Relaxed structures: Hf3MnPd12

Shear strain was applied to Hf3MnPd12 between [001] and [110]. The strain is the decrease of the right angle between them, in hundredths of a radian. Only the atoms relaxed in the strained cells.

Hf3MnPd12 (P4/mmm), spin-polarized, relaxed in r2SCAN:
{"group": "P4/mmm", "cell": {"a": 3.967, "c": 15.84}, "sites": [["Hf", "1a", 0, 0, 0], ["Hf", "2g", 0, 0, 0.256], ["Mn", "1b", 0, 0, 0.5], ["Pd", "1c", 0.5, 0.5, 0], ["Pd", "1d", 0.5, 0.5, 0.5], ["Pd", "2h", 0.5, 0.5, 0.2497], ["Pd", "4i", 0, 0.5, 0.125], ["Pd", "4i", 0, 0.5, 0.3754]]}

Hf3MnPd12 (P4/mmm), spin-polarized, relaxed in PBEsol:
{"group": "P4/mmm", "cell": {"a": 3.937, "c": 15.71}, "sites": [["Hf", "1a", 0, 0, 0], ["Hf", "2g", 0, 0, 0.2561], ["Mn", "1b", 0, 0, 0.5], ["Pd", "1c", 0.5, 0.5, 0], ["Pd", "1d", 0.5, 0.5, 0.5], ["Pd", "2h", 0.5, 0.5, 0.2509], ["Pd", "4i", 0, 0.5, 0.1256], ["Pd", "4i", 0, 0.5, 0.3771]]}

Hf3MnPd12 (P4/mmm), spin-polarized, relaxed in HSE06:
{"group": "P4/mmm", "cell": {"a": 3.974, "c": 15.874}, "sites": [["Hf", "1a", 0, 0, 0], ["Hf", "2g", 0, 0, 0.256], ["Mn", "1b", 0, 0, 0.5], ["Pd", "1c", 0.5, 0.5, 0], ["Pd", "1d", 0.5, 0.5, 0.5], ["Pd", "2h", 0.5, 0.5, 0.2485], ["Pd", "4i", 0, 0.5, 0.1244], ["Pd", "4i", 0, 0.5, 0.3737]]}

Hf3MnPd12 (P4/mmm), +1.5% shear strain between [001] and [110], spin-polarized, relaxed in r2SCAN:
{"group": "C2/m", "cell": {"a": 5.611, "b": 5.611, "c": 15.84, "beta": 90.86}, "sites": [["Hf", "2a", 0, 0, 0], ["Hf", "4i", 0.0004, 0, 0.2559], ["Mn", "2c", 0, 0, 0.5], ["Pd", "2b", 0, 0.5, 0], ["Pd", "2d", 0, 0.5, 0.5], ["Pd", "4i", 0.0007, 0.5, 0.2497], ["Pd", "8j", 0.2486, 0.2498, 0.6246], ["Pd", "8j", 0.2494, 0.25, 0.875]]}

Hf3MnPd12 (P4/mmm), +1.5% shear strain between [001] and [110], spin-polarized, relaxed in PBEsol:
{"group": "C2/m", "cell": {"a": 5.568, "b": 5.568, "c": 15.711, "beta": 90.86}, "sites": [["Hf", "2a", 0, 0, 0], ["Hf", "4i", 0.0002, 0, 0.2561], ["Mn", "2c", 0, 0, 0.5], ["Pd", "2b", 0, 0.5, 0], ["Pd", "2d", 0, 0.5, 0.5], ["Pd", "4i", 0.0004, 0.5, 0.2509], ["Pd", "8j", 0.2491, 0.2497, 0.6229], ["Pd", "8j", 0.2496, 0.25, 0.8744]]}

Hf3MnPd12 (P4/mmm), +1.5% shear strain between [001] and [110], spin-polarized, relaxed in HSE06:
{"group": "C2/m", "cell": {"a": 5.621, "b": 5.621, "c": 15.874, "beta": 90.86}, "sites": [["Hf", "2a", 0, 0, 0], ["Hf", "4i", 0.0005, 0, 0.256], ["Mn", "2c", 0, 0, 0.5], ["Pd", "2b", 0, 0.5, 0], ["Pd", "2d", 0, 0.5, 0.5], ["Pd", "4i", 0.0009, 0.5, 0.2485], ["Pd", "8j", 0.2484, 0.2499, 0.6263], ["Pd", "8j", 0.2493, 0.25, 0.8756]]}

Hf3MnPd12 (P4/mmm), +3% shear strain between [001] and [110], spin-polarized, relaxed in r2SCAN:
{"group": "C2/m", "cell": {"a": 5.611, "b": 5.611, "c": 15.841, "beta": 91.72}, "sites": [["Hf", "2a", 0, 0, 0], ["Hf", "4i", 0.0008, 0, 0.2559], ["Mn", "2c", 0, 0, 0.5], ["Pd", "2b", 0, 0.5, 0], ["Pd", "2d", 0, 0.5, 0.5], ["Pd", "4i", 0.0014, 0.5, 0.2497], ["Pd", "8j", 0.2473, 0.2497, 0.6246], ["Pd", "8j", 0.2488, 0.2499, 0.875]]}

Hf3MnPd12 (P4/mmm), +3% shear strain between [001] and [110], spin-polarized, relaxed in PBEsol:
{"group": "C2/m", "cell": {"a": 5.569, "b": 5.568, "c": 15.712, "beta": 91.72}, "sites": [["Hf", "2a", 0, 0, 0], ["Hf", "4i", 0.0004, 0, 0.2561], ["Mn", "2c", 0, 0, 0.5], ["Pd", "2b", 0, 0.5, 0], ["Pd", "2d", 0, 0.5, 0.5], ["Pd", "4i", 0.0009, 0.5, 0.2509], ["Pd", "8j", 0.2482, 0.2495, 0.623], ["Pd", "8j", 0.2492, 0.25, 0.8744]]}

Hf3MnPd12 (P4/mmm), +3% shear strain between [001] and [110], spin-polarized, relaxed in HSE06:
{"group": "C2/m", "cell": {"a": 5.621, "b": 5.621, "c": 15.875, "beta": 91.72}, "sites": [["Hf", "2a", 0, 0, 0], ["Hf", "4i", 0.001, 0, 0.2559], ["Mn", "2c", 0, 0, 0.5], ["Pd", "2b", 0, 0.5, 0], ["Pd", "2d", 0, 0.5, 0.5], ["Pd", "4i", 0.0018, 0.5, 0.2485], ["Pd", "8j", 0.2467, 0.2499, 0.6263], ["Pd", "8j", 0.2486, 0.2499, 0.8756]]}

Hf3MnPd12 (P4/mmm), +4.5% shear strain between [001] and [110], spin-polarized, relaxed in r2SCAN:
{"group": "C2/m", "cell": {"a": 5.612, "b": 5.611, "c": 15.844, "beta": 92.58}, "sites": [["Hf", "2a", 0, 0, 0], ["Hf", "4i", 0.0012, 0, 0.2559], ["Mn", "2c", 0, 0, 0.5], ["Pd", "2b", 0, 0.5, 0], ["Pd", "2d", 0, 0.5, 0.5], ["Pd", "4i", 0.0022, 0.5, 0.2497], ["Pd", "8j", 0.2458, 0.2495, 0.6247], ["Pd", "8j", 0.2482, 0.2499, 0.875]]}

Hf3MnPd12 (P4/mmm), +4.5% shear strain between [001] and [110], spin-polarized, relaxed in PBEsol:
{"group": "C2/m", "cell": {"a": 5.569, "b": 5.568, "c": 15.714, "beta": 92.58}, "sites": [["Hf", "2a", 0, 0, 0], ["Hf", "4i", 0.0006, 0, 0.2561], ["Mn", "2c", 0, 0, 0.5], ["Pd", "2b", 0, 0.5, 0], ["Pd", "2d", 0, 0.5, 0.5], ["Pd", "4i", 0.0013, 0.5, 0.2509], ["Pd", "8j", 0.2472, 0.2492, 0.623], ["Pd", "8j", 0.2487, 0.2499, 0.8744]]}

Hf3MnPd12 (P4/mmm), +4.5% shear strain between [001] and [110], spin-polarized, relaxed in HSE06:
{"group": "C2/m", "cell": {"a": 5.622, "b": 5.621, "c": 15.878, "beta": 92.58}, "sites": [["Hf", "2a", 0, 0, 0], ["Hf", "4i", 0.0015, 0, 0.2559], ["Mn", "2c", 0, 0, 0.5], ["Pd", "2b", 0, 0.5, 0], ["Pd", "2d", 0, 0.5, 0.5], ["Pd", "4i", 0.0028, 0.5, 0.2485], ["Pd", "8j", 0.2449, 0.2498, 0.6264], ["Pd", "8j", 0.2479, 0.2499, 0.8756]]}
